Relaxed structures from a DFT study of interstitial As in MgAl2O4 (Fd-3m)

They can include metastable forms and reference structures, such as a clean host or a free molecule. Learned potentials proposed many of the starting structures, and made any amorphous part.

A periodic cell (Al24AsMg12O48, charge -3), relaxed in r2SCAN:
85
Lattice="-8.0847 -4.0424 4.0424 -4.0424 4.0424 8.0847 -4.0424 8.0847 -4.0424" pbc="T T T"
Al -4.029 6.192 -2.09
O -5.936 6.205 -1.884
Al -6.137 8.072 -1.945
O -9.929 4.056 -0.249
Al -8.028 4.093 -0.059
O -4.104 6.184 -0.116
Al -6.01 6.055 0.034
O -5.938 7.956 -0.036
O -6.105 4.138 0.093
O -7.932 5.967 0.11
Al -1.966 2.092 0.176
O -4.513 1.752 0.383
Mg -6.553 1.419 0.613
Mg -11.074 4.944 1.022
Mg -7.035 9.098 1.062
O -10.364 2.425 1.732
O -7.937 4.166 1.9
O -6.127 5.956 1.93
O -3.962 0.013 2.018
As -8.176 0.328 1.966
O -2.253 1.835 2.011
Al -8.049 6.055 2.037
Al -10.069 8.078 2.039
Al -4.141 1.958 2.127
O -4.172 3.867 2.126
Al -6.05 4.049 2.094
O -9.975 6.141 2.123
O -8.209 7.967 2.086
O -12.345 4.043 2.174
O -5.987 2.189 2.299
Mg -9 2.876 2.973
Mg -5.157 -1.049 3.066
Mg -5.014 7.057 3.228
O -8.233 -2.04 3.916
O -8.19 6.21 3.923
O -9.975 7.975 3.918
Al -8.145 8.256 3.928
O -6.324 8.393 3.918
O -4.132 2.108 3.996
O -5.932 3.905 3.989
Al -3.994 4.016 3.987
Al -10.05 6.042 4.037
O -8.075 10.162 4.044
Al -6.068 2.039 4.12
Al -12.1 4.043 4.067
O -10.16 4.133 4.141
O -11.964 5.95 4.142
Al -8.109 0.017 4.236
O -6.137 0.109 4.257
O -7.911 1.997 4.327
O -9.88 -0.184 4.551
O -5.575 6.202 4.956
Mg -11.029 9.123 5.041
Mg -7.067 5.095 5.111
Mg -11.136 1.059 5.191
Al -6.283 7.658 5.701
O -8.015 8.388 5.801
O -3.88 4.186 5.858
O -6.097 1.934 6.026
Al -10.044 4.004 6.034
O -11.985 4.151 5.961
O -10.148 5.958 5.968
Al -12.076 6.094 6.028
O -7.848 0.114 6.09
O -9.847 2.131 6.111
Al -7.988 2.066 6.119
O -13.986 6.236 6.119
O -12.152 8.017 6.099
O -8.132 3.949 6.219
O -6.956 6.407 6.801
Mg -9.071 -1.063 6.986
Mg -5.096 3.236 7.028
Mg -8.823 7.071 7.035
O -11.723 1.764 7.852
O -9.971 3.823 7.886
O -12.184 6.297 7.863
Al -9.98 1.964 7.991
O -8.109 2.136 7.988
Al -14.134 6.181 8.047
Al -8.129 4.05 8.129
O -10.097 0.018 8.152
O -6.26 4.223 8.25
Al -12.042 2.021 9.842
O -10.132 1.869 9.886
Al -10.023 0.017 10.014

A periodic cell (Al24AsMg12O48, charge -2, atomic moments summing to 0.7 μB), relaxed in r2SCAN:
85
Lattice="-8.0847 -4.0424 4.0424 -4.0424 4.0424 8.0847 -4.0424 8.0847 -4.0424" pbc="T T T"
Al -4.058 6.195 -2.074
O -5.956 6.234 -1.883
O -9.958 4.022 -0.187
O -4.135 6.204 -0.105
O -5.938 7.994 -0.057
Al -8.045 4.096 -0.031
Al -6.026 6.077 0.04
Al -2.061 2.09 0.105
O -6.119 4.132 0.112
O -7.937 5.975 0.12
O -4.459 1.758 0.371
Mg -6.465 1.493 0.487
Mg -11.107 5.021 1
Mg -7.048 9.096 1.069
O -10.339 2.201 1.823
As -8.008 0.252 1.86
O -2.222 1.899 1.947
O -7.948 4.183 1.916
O -6.13 5.976 1.95
O -3.935 0.039 2.001
Al -8.052 6.073 2.047
Al -10.096 8.063 2.028
Al -2.075 0.015 2.077
Al -4.134 1.96 2.119
O -4.168 3.85 2.114
Al -6.051 4.071 2.094
O -9.985 6.146 2.131
O -8.221 7.978 2.102
O -12.309 4.041 2.158
O -6.016 2.191 2.276
Mg -5.115 -1.031 3.048
Mg -9.039 2.96 3.002
Mg -4.997 7.068 3.28
O -8.273 -2.003 3.864
O -8.185 6.22 3.935
O -10 7.973 3.914
O -4.144 2.104 3.984
O -5.917 3.951 4.002
Al -3.975 4.013 3.987
Al -8.14 8.227 3.964
O -6.318 8.373 4.003
Al -6.071 2.039 4.101
Al -12.107 4.046 4.084
O -10.171 4.146 4.147
Al -10.053 6.051 4.055
O -8.055 10.16 4.069
O -9.97 -0.107 4.19
Al -8.13 0 4.171
O -6.155 0.089 4.228
O -7.934 1.936 4.237
O -11.957 5.943 4.173
Mg -6.991 5.192 5.134
Mg -11.04 9.118 5.062
Mg -11.158 1.056 5.164
O -5.4 6.376 5.172
O -8.088 8.411 5.837
O -3.867 4.141 5.886
Al -6.291 7.857 5.918
O -7.922 0.07 6.015
O -6.134 1.907 5.99
Al -10.035 3.987 6.024
O -11.983 4.141 5.98
O -10.161 5.944 6.01
Al -14.05 8.055 5.995
Al -8.009 2.047 6.072
O -9.849 2.103 6.081
Al -12.084 6.071 6.057
O -13.988 6.204 6.147
O -12.159 8.001 6.13
O -8.109 3.927 6.161
O -7.046 6.387 6.718
Mg -9.047 -1.098 7.047
Mg -5.108 3.174 7.024
Mg -8.854 7.088 7.022
O -11.725 1.733 7.826
O -9.936 3.808 7.867
O -12.197 6.298 7.898
Al -9.984 1.943 7.984
O -8.106 2.108 7.96
Al -8.109 4.026 8.094
Al -14.144 6.154 8.079
O -10.096 -0.009 8.173
O -6.249 4.227 8.217
O -10.096 1.825 9.916
Al -11.948 1.936 10.018

A periodic cell (Al52AsMg26O104, charge -3), relaxed in r2SCAN:
183
Lattice="12.1271 4.0424 0 4.0424 0 12.1271 0 -12.1271 4.0424" pbc="T T T"
Mg 9.083 1.01 1.029
O 4.158 0.095 1.826
O 1.9 -2.056 1.899
O 9.962 -2.114 1.896
O 12.224 0.175 1.909
Al 2.028 -3.96 1.996
Al 8.077 -1.998 2.024
Al 6.073 -0.014 1.991
O 3.937 -4.075 2.079
O 10.184 2.121 2.147
Al 12.112 2.057 2.051
O 6.182 -1.908 2.154
O 7.985 -0.113 2.155
Mg 7.123 -5.002 3.009
Mg 11.014 -0.89 2.961
Mg 3.004 -0.928 3.054
O 3.898 -5.816 3.846
O 2.13 -4.012 3.84
O 6.289 -8.22 3.876
O 1.703 -7.797 3.903
O 11.964 -5.901 3.912
O 10.123 -4.123 3.865
Al 11.986 -3.878 3.913
O 7.965 -1.898 3.946
O 6.151 -0.1 3.928
Al 8.138 -8.085 4.02
Al 10.108 -6.039 4.043
Al 1.944 -5.948 4.016
Al 4.017 -3.974 4.008
O 12.085 -1.992 4.04
O 11.967 2.106 3.974
O 5.967 -3.932 4.148
O 4.165 -2.087 4.144
Al 6.067 -2.006 4.051
Al 8.039 0.028 4.06
Al 10.044 2.022 4.061
O 10.008 -7.958 4.159
O 8.185 -6.162 4.155
O 1.808 0.091 4.221
O 9.923 0.142 4.174
O 8.117 1.933 4.162
Mg 5.369 -6.74 4.692
O 2.497 -10.007 4.928
Mg 0.976 -11.1 5.11
Mg 9.112 -2.998 5.066
Mg 5.016 1.019 5.051
Mg 13.122 0.954 5.088
Al 1.73 -8.533 5.65
O 1.709 -5.712 5.791
O 12.098 -3.766 5.791
O 6.014 -10.277 5.892
Al 4.068 -10.131 5.862
O 8.194 -7.969 5.948
O 4.18 -3.926 5.943
O 10.013 -6.158 5.964
O 5.971 -2.121 5.954
Al 12.082 -1.919 5.989
O 8.136 0.124 5.974
O 9.914 1.922 5.984
Al 10.092 -8.082 6.091
As 3.855 -7.78 6.095
Al 8.132 -6.041 6.095
Al 6.089 -4.023 6.081
Al 4.052 -2.035 6.07
Al 10.036 0.033 6.114
Al 14.09 3.962 6.116
O 11.967 -8.212 6.223
O 6.267 -5.893 6.186
O 8.016 -4.124 6.18
O 2.152 -1.965 6.18
O 10.165 -1.852 6.193
O 3.917 -0.131 6.18
O 11.887 -0.008 6.21
O 13.213 -5.741 6.731
Mg 3.087 -5.223 7.006
Mg 6.974 -9.04 7.055
Mg 11.325 -5.118 7.08
Mg 7.064 -1.013 7.113
O 3.795 -10.136 7.935
O 10.132 -8.247 8
O 8.002 -5.953 8
O 6.215 -4.141 7.982
O 3.964 -1.933 7.971
O 12.01 -1.907 7.97
O 10.181 -0.104 8.036
O 14.274 3.853 8.009
Al 6.063 -6.061 8.13
Al 8.126 -4.057 8.079
Al 10.113 -2.034 8.086
Al 4.029 0 8.08
Al 12.138 -0.016 8.083
Al 14.193 1.949 8.08
Al 12.042 -8.113 8.19
O 10.038 -3.959 8.192
O 8.204 -2.156 8.185
O 5.926 0.115 8.197
O 14.084 0.057 8.192
O 12.292 1.875 8.195
Al 1.896 -10.076 8.28
Al 3.968 -8.113 8.336
O 5.997 -7.952 8.33
O 4.204 -6.043 8.4
O 11.894 -6.315 8.524
O 2.203 -8.325 8.687
Mg 9.114 -7.064 9.139
Mg 5.04 -3.085 9.088
Mg 13.086 -2.998 9.189
Mg 9.074 1.03 9.175
O 8.201 -3.937 9.995
O 9.994 -2.154 9.99
O 4.125 0.118 9.985
O 12.276 0.091 9.988
O 14.084 1.883 9.993
Al 8.037 -10.088 10.13
O 12.187 -8.118 10.141
O 6.022 -6.129 10.093
Al 10.094 -4.066 10.118
Al 8.063 -2.044 10.079
Al 6.032 -0.005 10.107
Al 14.174 -0.017 10.105
Al 12.2 2.021 10.071
O 10.351 2.124 10.126
Al 6.116 -8.035 10.192
O 4.263 -7.937 10.177
O 13.931 -6.32 10.177
Al 4.097 -6.018 10.209
O 6.149 -1.944 10.179
O 7.944 -0.174 10.153
O 6.151 -9.984 10.251
O 7.995 -8.185 10.293
Al 12.028 -6.16 10.267
O 11.955 -4.168 10.282
O 3.939 -4.114 10.292
O 14.266 -1.886 10.275
O 10.113 -5.958 10.368
Mg 2.958 -9.07 11.047
Mg 11.149 -1.045 11.064
Mg 15.157 3.044 11.114
Mg 11.048 -9.19 11.215
Mg 7.112 -5.006 11.183
O 7.966 -1.916 11.975
O 6.13 -0.166 11.967
Al 8.104 -0.012 12.047
O 12.098 2.119 11.982
O 7.962 -10.007 12.056
O 6.197 -8.189 12.091
O 3.93 -5.914 12.085
O 11.958 -5.95 12.119
O 10.184 -4.131 12.075
Al 12.084 -4.018 12.134
Al 6.037 -1.993 12.105
Al 14.138 -2.003 12.14
O 14.245 -0.095 12.051
Al 10.236 1.962 12.066
O 4.111 -10.206 12.222
Al 6.036 -10.095 12.16
Al 8.078 -8.103 12.213
Al 10.058 -6.04 12.218
Al 4.022 -3.995 12.161
O 5.941 -3.877 12.236
O 13.993 -3.924 12.216
O 12.225 -2.119 12.238
O 10.097 0.002 12.238
O 9.984 -7.97 12.295
O 8.177 -6.17 12.307
O 4.122 -2.099 12.253
Mg 13.171 -7.093 13.1
Mg 9.093 -2.956 13.13
Mg 5.058 -7.062 13.181
O 5.929 -10.21 14.042
O 12.218 -3.896 14.019
Al 4.023 -10.089 14.149
O 8.192 -7.982 14.109
O 9.986 -6.172 14.125
Al 14.1 -4.049 14.095
O 3.835 -8.175 14.174
O 12.091 -8.195 14.236
Al 10.131 -8.113 14.157
Al 8.034 -6.033 14.158
O 14.218 -5.954 14.243
O 6.146 -5.85 14.212
Mg 7.061 -9.151 15.339
O 8.499 -10.353 15.932

A periodic cell (Al52AsMg26O104, charge -1), relaxed in r2SCAN:
183
Lattice="12.1271 4.0424 0 4.0424 0 12.1271 0 -12.1271 4.0424" pbc="T T T"
Mg 9.089 1.034 1.005
O 1.886 -2.092 1.937
O 10.004 -2.15 1.887
O 4.189 0.091 1.875
O 12.222 0.149 1.929
Al 2.019 -4.007 2.02
Al 8.087 -2.026 1.997
Al 6.096 -0.027 1.96
Al 12.104 2.058 2.03
O 3.927 -4.124 2.105
O 6.185 -1.929 2.115
O 7.993 -0.125 2.111
O 10.194 2.177 2.126
Mg 7.054 -5.052 3.024
Mg 3.046 -0.979 3.013
Mg 11.098 -0.988 3.011
O 3.974 -5.94 3.846
O 6.168 -8.198 3.928
Al 2.076 -6.093 3.941
O 12.009 -5.946 3.914
O 2.138 -4.141 3.897
O 10.221 -4.127 3.908
O 7.983 -1.925 3.917
O 6.188 -0.126 3.901
O 12 2.19 3.918
O 1.922 -8.018 4.03
Al 4.028 -4.036 4.028
Al 12.152 -4.039 3.994
Al 6.063 -2.027 4.022
Al 8.081 -0.001 4.017
Al 10.084 2.052 4.026
O 4.195 -10.249 4.121
Al 8.074 -8.056 4.052
Al 10.104 -6.02 4.069
O 5.934 -3.927 4.139
O 4.145 -2.114 4.134
O 12.268 -2.114 4.059
O 1.922 0.142 4.145
O 9.961 0.137 4.107
O 8.162 1.923 4.134
O 9.991 -7.917 4.174
O 8.19 -6.14 4.157
Mg 0.998 -11.09 5.04
Mg 5.031 -7.055 5.011
Mg 5.088 1.001 5.014
Mg 13.181 1.093 4.983
Mg 9.094 -3.041 5.065
O 2.101 -6.249 5.727
O 12.295 -3.902 5.843
O 5.994 -10.251 5.916
O 4.098 -3.932 5.946
O 5.93 -2.129 5.929
Al 12.203 -1.954 5.915
O 8.188 0.11 5.937
O 9.954 1.952 5.927
Al 4.08 -10.132 6.026
Al 2.068 -8.087 5.99
O 8.19 -7.936 5.957
O 10.003 -6.091 5.987
Al 4.031 -2.013 6.047
Al 10.112 0.03 6.026
O 11.943 0.065 5.999
O 2.162 -10.011 6.121
O 3.995 -8.246 6.112
Al 10.102 -8.015 6.078
O 6.137 -5.951 6.145
Al 8.072 -6.029 6.07
Al 6.003 -4.05 6.051
O 12.005 -8.153 6.167
O 7.916 -4.136 6.178
O 10.25 -1.89 6.151
O 2.147 -1.846 6.16
O 3.946 -0.056 6.153
Mg 7.062 -9.084 7.04
Mg 7.039 -1.003 7.039
Mg 2.842 -5.102 7.117
Mg 11.187 -4.831 7.177
O 12.9 -1.421 7.488
O 3.976 -10.046 7.926
O 2.244 -8.253 7.909
O 10.255 -0.095 7.943
Al 2.039 -10.107 8.021
O 10.197 -8.161 7.976
Al 4.069 -8.115 8.023
O 7.868 -5.992 7.965
O 6.091 -4.164 7.96
O 3.984 -1.823 7.951
Al 12.204 0.154 8.01
Al 12.113 -8.04 8.066
Al 5.997 -6.077 8.052
Al 7.959 -4.088 8.117
Al 9.914 -2.035 8.089
Al 4.088 0.021 8.075
Al 14.207 2.131 8.111
O 5.928 -8.002 8.196
O 4.128 -6.188 8.184
O 12.237 -6.161 8.192
O 8.084 -2.14 8.197
O 5.98 0.117 8.195
O 12.279 2.011 8.17
O 9.756 -4.079 8.271
O 14.238 0.342 8.261
As 12.042 -2.571 8.632
Mg 9.038 -7.059 9.069
Mg 5.01 -3.01 9.079
Mg 9.114 0.992 9.093
Mg 13.759 -3.666 9.707
O 4.064 -7.996 9.996
O 12.259 -7.955 9.988
O 5.917 -6.21 9.998
O 14.038 -6.06 9.979
O 8.018 -3.977 10.032
O 4.161 0.123 10.002
O 12.301 0.221 9.957
O 14.058 2.039 10.033
Al 2.044 -12.084 10.087
Al 8.072 -10.1 10.086
Al 6.04 -8.101 10.103
Al 12.062 -6.1 10.125
Al 4.063 -6.024 10.121
O 9.765 -2.222 10.137
Al 7.971 -2.064 10.15
Al 6.063 0.009 10.115
Al 14.191 0.064 10.101
Al 12.164 2.073 10.111
O 6.159 -10.003 10.219
O 7.944 -8.198 10.208
Al 9.955 -4.106 10.158
O 6.109 -1.892 10.233
O 7.955 -0.121 10.203
O 10.236 2.134 10.197
O 10.146 -6.022 10.254
O 3.978 -4.113 10.265
O 14.366 -1.868 10.269
O 11.917 -4.294 10.351
Mg 11.204 -1.126 10.891
Mg 11.105 -9.077 11.079
Mg 3.128 -9.201 11.214
Mg 6.983 -5.094 11.174
Mg 15.173 3.097 11.165
O 7.982 -10.006 12.011
O 6.159 -8.211 12.011
O 14.296 -8.111 11.995
O 6.163 -0.082 12.017
O 14.266 -0.076 12.031
O 12.032 2.165 12.021
Al 6.1 -10.118 12.142
Al 8.082 -8.097 12.12
Al 10.088 -6.105 12.143
O 11.982 -6.021 12.066
O 3.967 -5.929 12.063
O 10.145 -4.211 12.07
O 14.033 -3.943 12.136
Al 14.158 -1.984 12.128
O 7.895 -1.901 12.053
Al 8.113 -0.019 12.097
Al 10.14 1.989 12.097
O 9.982 -8.003 12.237
O 8.172 -6.199 12.232
Al 12.059 -4.08 12.162
Al 4.041 -4.017 12.154
O 12.235 -2.153 12.233
Al 6.025 -1.984 12.155
O 10.048 0.061 12.169
O 4.215 -10.241 12.279
O 5.933 -3.896 12.266
O 4.135 -2.095 12.266
Mg 5.066 -7.08 13.145
Mg 9.073 -3 13.112
Mg 13.141 -7.083 13.162
O 5.973 -10.22 14.042
O 8.195 -7.984 14.022
O 9.991 -6.19 14.035
O 12.248 -3.952 14.028
Al 8.098 -6.046 14.113
Al 14.151 -4.048 14.129
Al 4.056 -10.114 14.166
O 3.921 -8.206 14.215
Al 10.099 -8.094 14.151
O 6.19 -5.931 14.205
O 14.262 -5.943 14.245
O 12.008 -8.165 14.274
Mg 7.124 -9.135 15.135

A periodic cell (Al52AsMg26O104, charge +1), relaxed in r2SCAN:
183
Lattice="12.1271 4.0424 0 4.0424 0 12.1271 0 -12.1271 4.0424" pbc="T T T"
Mg 9.115 1.043 0.999
O 1.908 -2.136 1.91
O 9.957 -2.136 1.911
Al 8.022 -1.963 1.874
O 4.13 0.136 1.891
O 12.227 0.1 1.922
Al 2.005 -4.052 2.022
Al 6.035 0.044 1.991
Al 12.135 2.015 2.024
O 3.903 -4.152 2.133
O 6.105 -1.878 2.06
O 7.942 -0.054 2.073
O 10.231 2.146 2.142
Mg 3.021 -0.997 3.001
Mg 7.108 -4.989 3.065
Mg 11.095 -1.031 3.055
O 7.811 -1.729 3.773
O 6.177 -8.174 3.949
O 3.901 -5.96 3.945
O 12.057 -5.977 3.913
O 2.104 -4.161 3.942
O 10.32 -4.24 3.883
O 6.115 -0.055 3.893
O 12.029 2.126 3.936
Al 6.055 -10.077 4.038
Al 2.013 -6.065 4.047
Al 10.136 -6.114 4.004
Al 12.18 -4.056 3.998
Al 3.986 -4.045 4.048
Al 5.917 -1.966 3.979
Al 8.062 0.095 4.018
Al 10.119 2.031 4.048
O 4.137 -10.195 4.147
Al 8.089 -8.083 4.052
O 5.83 -3.926 4.138
O 9.984 0.127 4.149
O 8.199 1.955 4.148
O 1.9 -7.989 4.193
O 10.032 -7.972 4.188
O 8.214 -6.215 4.17
O 4.082 -2.114 4.159
O 12.241 -2.142 4.186
O 1.953 0.079 4.184
As 8.48 -3.279 4.444
Mg 1.039 -11.134 5.043
Mg 5.026 -7.078 5.051
Mg 5.046 1.031 5.074
Mg 13.168 1.046 5.062
O 5.935 -10.183 5.941
O 5.956 -2.143 5.913
O 8.192 0.129 5.937
O 8.232 -7.972 5.985
O 1.906 -6.191 5.985
O 10.015 -6.062 5.969
O 4.11 -3.927 5.975
O 12.12 -3.944 6.001
Mg 10.069 -3.656 6.008
O 10 1.929 5.953
Al 4.031 -10.09 6.057
Al 2.012 -8.095 6.1
Al 10.135 -8.086 6.085
Al 8.049 -6.114 6.088
Al 5.986 -4.064 6.072
Al 4.035 -2.017 6.082
Al 12.194 -1.913 6.116
Al 2.052 -0.014 6.096
Al 10.113 0.027 6.073
O 2.105 -9.995 6.2
O 3.911 -8.19 6.186
O 12.038 -8.175 6.198
O 6.142 -5.974 6.184
O 2.147 -1.906 6.206
O 3.959 -0.116 6.188
O 12.061 -0.037 6.204
O 7.919 -4.237 6.269
O 10.344 -1.806 6.304
Mg 7.101 -1.034 7.047
Mg 7.059 -9.081 7.07
Mg 3.017 -5.048 7.111
Mg 11.272 -5.272 7.237
O 3.939 -9.989 7.978
O 2.115 -8.21 7.994
O 10.249 -8.17 7.985
O 7.959 -5.975 8.004
O 6.141 -4.158 7.992
O 3.955 -1.906 7.985
O 12.079 -1.847 8.044
O 10.237 -0.037 8.024
Al 2.074 -10.137 8.128
Al 4.041 -8.081 8.097
Al 12.175 -8.135 8.127
Al 6.046 -6.073 8.102
Al 8.037 -4.052 8.133
O 10.035 -3.943 8.073
Al 4.075 -0.004 8.089
Al 12.153 0.059 8.119
Al 14.17 2.041 8.114
O 5.948 -7.973 8.202
O 4.143 -6.177 8.207
O 8.222 -2.141 8.202
Al 10.149 -1.916 8.152
O 5.988 0.101 8.188
O 14.058 0.142 8.224
O 12.26 1.949 8.227
O 12.337 -6.268 8.294
Mg 9.093 -7.091 9.112
Mg 5.043 -3.026 9.115
Mg 13.166 -3.017 9.124
Mg 9.089 1.056 9.125
O 4.157 -7.971 10.002
O 12.268 -8.015 10.04
O 5.952 -6.17 10.007
O 14.083 -6.197 10.038
O 8.227 -3.95 9.984
O 10.017 -2.153 9.992
O 4.181 0.105 9.995
O 12.251 0.152 10.023
O 14.057 1.933 10.024
Al 8.09 -10.09 10.118
Al 6.068 -8.081 10.115
Al 4.046 -6.055 10.117
Al 10.129 -4.062 10.093
Al 8.09 -2.019 10.108
Al 6.085 -0.007 10.095
Al 14.16 0.022 10.125
Al 12.14 2.051 10.126
O 6.184 -9.987 10.219
O 7.978 -8.187 10.228
Al 12.165 -6.108 10.153
O 10.239 -5.96 10.192
O 12.029 -4.176 10.182
O 3.94 -4.145 10.234
O 6.19 -1.923 10.213
O 14.275 -1.89 10.222
O 7.993 -0.115 10.212
O 10.223 2.167 10.228
Mg 3.069 -9.101 11.127
Mg 11.115 -9.102 11.146
Mg 7.078 -5.053 11.12
Mg 11.103 -0.968 11.093
Mg 15.188 3.043 11.124
O 7.988 -9.979 12.021
O 6.186 -8.191 12.02
O 14.292 -8.191 12.04
O 12.025 -5.957 12.013
O 3.934 -5.948 12.026
O 10.22 -4.153 11.983
O 7.981 -1.917 12.005
O 6.184 -0.121 12.007
O 14.266 -0.102 12.031
O 12.021 2.159 12.032
Al 6.087 -10.109 12.127
Al 8.092 -8.07 12.136
Al 10.113 -6.054 12.138
Al 4.045 -4.041 12.138
Al 12.134 -4.04 12.075
Al 6.071 -2.028 12.125
Al 14.161 -2.006 12.113
Al 8.083 0.01 12.116
O 4.185 -10.222 12.237
O 10.005 -7.955 12.249
O 8.204 -6.159 12.242
O 5.955 -3.937 12.24
O 14.057 -3.917 12.196
O 4.16 -2.129 12.247
O 12.24 -2.106 12.161
O 9.982 0.142 12.216
Mg 5.069 -7.064 13.118
Mg 13.14 -7.084 13.128
Mg 9.071 -3.067 13.112
O 12.224 -3.918 13.917
O 5.981 -10.219 14.035
O 8.201 -7.956 14.048
Al 4.073 -10.119 14.131
O 10.008 -6.141 14.056
Al 14.162 -4.059 14.074
O 3.958 -8.197 14.228
Al 10.118 -8.051 14.164
Al 8.089 -6.053 14.159
O 14.277 -5.969 14.226
O 12.031 -8.174 14.277
O 6.165 -5.964 14.269
Mg 7.073 -9.077 15.155

A periodic cell (Al52AsMg26O104, charge +3), relaxed in r2SCAN:
183
Lattice="12.1271 4.0424 0 4.0424 0 12.1271 0 -12.1271 4.0424" pbc="T T T"
Mg 9.109 1.008 1.011
O 1.91 -2.176 1.896
O 10.004 -2.116 1.897
O 12.22 0.116 1.872
O 4.097 0.216 1.875
Al 2.024 -4.077 1.983
Al 8.1 -2.018 2.016
Al 6.147 0.004 2.031
As 2.27 0.242 2.004
Al 12.089 1.979 2.022
O 3.927 -4.157 2.125
O 6.179 -1.877 2.116
O 8.007 -0.099 2.134
O 10.228 2.119 2.169
Mg 7.1 -5.056 3.018
Mg 11.111 -1.02 3.024
Mg 2.388 -1.784 3.768
O 6.2 -8.19 3.928
O 3.906 -5.924 3.938
O 12.01 -5.913 3.908
O 10.221 -4.124 3.925
O 2.128 -4.005 3.93
O 7.976 -1.894 3.922
O 6.178 -0.09 3.91
O 12.159 2.15 3.938
Al 8.107 -8.087 4.013
Al 2.011 -6.045 4.046
Al 10.095 -6.002 4.028
Al 4.104 -4.054 4.041
Al 12.139 -4.036 4.039
Al 6.074 -2.009 4.028
Al 8.097 0.003 4.046
O 4.206 -10.185 4.141
O 10.147 -7.982 4.141
O 8.228 -6.199 4.131
O 5.985 -3.936 4.142
Al 10.093 2.007 4.073
O 1.926 -7.96 4.163
O 4.196 -2.14 4.165
O 12.244 -2.113 4.158
O 1.956 0.141 4.153
O 10.023 0.116 4.164
O 8.205 1.915 4.158
Mg 0.217 -11.766 4.302
Mg 5.077 -7.036 5.014
Mg 9.076 -3.03 5.04
Mg 5.048 1 5.041
Mg 12.995 0.879 5.193
O 6.012 -10.207 5.949
O 8.228 -7.994 5.919
O 10 -6.182 5.947
O 1.901 -6.133 5.945
O 8.186 0.115 5.949
Al 2.022 -8.005 6.043
O 4.181 -3.936 5.954
O 12.262 -3.939 5.953
O 5.982 -2.127 5.954
O 2.138 -1.908 6.036
O 10.01 1.905 5.957
Al 4.204 -9.946 6.054
Al 10.079 -8.081 6.096
Al 8.094 -6.062 6.058
Al 6.094 -4.046 6.059
Al 12.089 -2.052 6.079
Al 4.11 -2.031 6.077
Al 10.065 -0.03 6.086
O 2.235 -10.064 6.182
O 11.983 -8.195 6.182
O 3.935 -8.14 6.156
O 6.193 -5.96 6.16
O 7.989 -4.166 6.165
O 10.184 -1.945 6.182
O 11.937 -0.185 6.225
O 3.929 -0.112 6.187
Mg 7.114 -9.072 7.091
Mg 3.059 -5.055 7.064
Mg 11.13 -5.06 7.063
Mg 7.092 -1.013 7.074
O 2.137 -8.18 7.94
O 3.961 -9.95 7.966
O 10.227 -8.207 8.005
O 7.984 -5.973 7.965
O 6.19 -4.159 7.966
O 11.994 -1.951 7.985
O 3.91 -1.924 7.968
O 10.18 -0.143 7.987
Al 14.119 1.973 8.032
Al 4.068 -8.044 8.099
Al 12.083 -8.039 8.122
Al 6.079 -6.06 8.078
Al 8.096 -4.061 8.08
Al 10.092 -2.051 8.088
Al 4.037 -0.013 8.085
Al 12.085 -0.045 8.096
O 14.011 0.082 8.137
O 12.217 1.883 8.134
Al 2.055 -10.009 8.193
O 5.961 -7.969 8.185
O 4.162 -6.165 8.192
O 12.28 -6.16 8.204
O 9.996 -3.956 8.203
O 8.184 -2.147 8.2
O 5.927 0.089 8.194
Mg 9.085 -7.066 9.118
Mg 5.077 -3.039 9.075
Mg 13.132 -3.031 9.102
Mg 9.108 1.034 9.064
O 13.976 1.838 9.901
O 4.149 -7.967 9.991
O 12.267 -7.962 9.998
O 5.955 -6.175 9.99
O 14.066 -6.158 10.03
O 8.188 -3.936 10.001
O 9.985 -2.139 10.003
Al 6.095 0.015 10.041
O 12.213 0.086 9.974
Al 8.076 -10.101 10.108
Al 6.064 -8.084 10.103
Al 4.053 -6.056 10.099
Al 12.119 -6.041 10.135
Al 10.104 -4.047 10.114
Al 8.099 -2.04 10.085
Al 14.128 -0.037 10.066
O 4.16 0.104 10.132
Al 12.105 2.001 10.059
O 6.159 -10 10.213
O 7.97 -8.198 10.22
Al 14.164 -8.05 10.165
O 10.223 -5.959 10.224
O 12.023 -4.153 10.222
O 3.928 -4.124 10.201
O 6.175 -1.881 10.223
O 14.265 -1.909 10.202
O 7.981 -0.09 10.188
O 10.227 2.128 10.207
Mg 15.03 2.877 10.968
Mg 11.1 -9.072 11.115
Mg 7.082 -5.073 11.104
Mg 11.123 -1.033 11.111
Mg 3.059 -9.066 11.152
O 7.963 -9.998 12.012
O 6.159 -8.196 12.016
O 14.252 -8.232 12.027
O 3.935 -5.94 12.002
O 12.017 -5.949 12.023
O 10.211 -4.147 12.025
O 7.984 -1.868 12.012
O 6.201 -0.059 12.048
O 14.267 -0.081 11.99
Al 8.195 0.033 12.013
O 12.06 2.135 11.993
Al 6.06 -10.097 12.111
Al 8.077 -8.084 12.134
Al 10.1 -6.055 12.139
Al 4.028 -4.055 12.095
Al 12.126 -4.032 12.133
Al 6.107 -2.076 12.093
Al 14.149 -2.016 12.118
O 9.991 -7.97 12.244
O 8.185 -6.175 12.247
O 5.938 -3.927 12.204
O 14.042 -3.919 12.235
O 12.246 -2.12 12.235
O 4.168 -1.994 12.232
O 4.136 -10.249 12.257
O 10.023 0.121 12.254
Mg 5.058 -7.054 13.126
Mg 13.137 -7.059 13.133
Mg 9.093 -3.014 13.151
O 5.953 -10.225 14.024
O 12.244 -3.918 14.038
Al 4.037 -10.047 14.127
Al 10.106 -8.078 14.142
O 8.186 -7.973 14.05
O 9.996 -6.175 14.053
Al 8.089 -6.066 14.146
Al 14.152 -4.018 14.137
O 3.943 -8.167 14.247
O 12.044 -8.209 14.244
O 14.259 -5.934 14.243
O 6.155 -5.93 14.278
Mg 7.06 -9.1 15.161
Al 10.159 -10.082 16.145
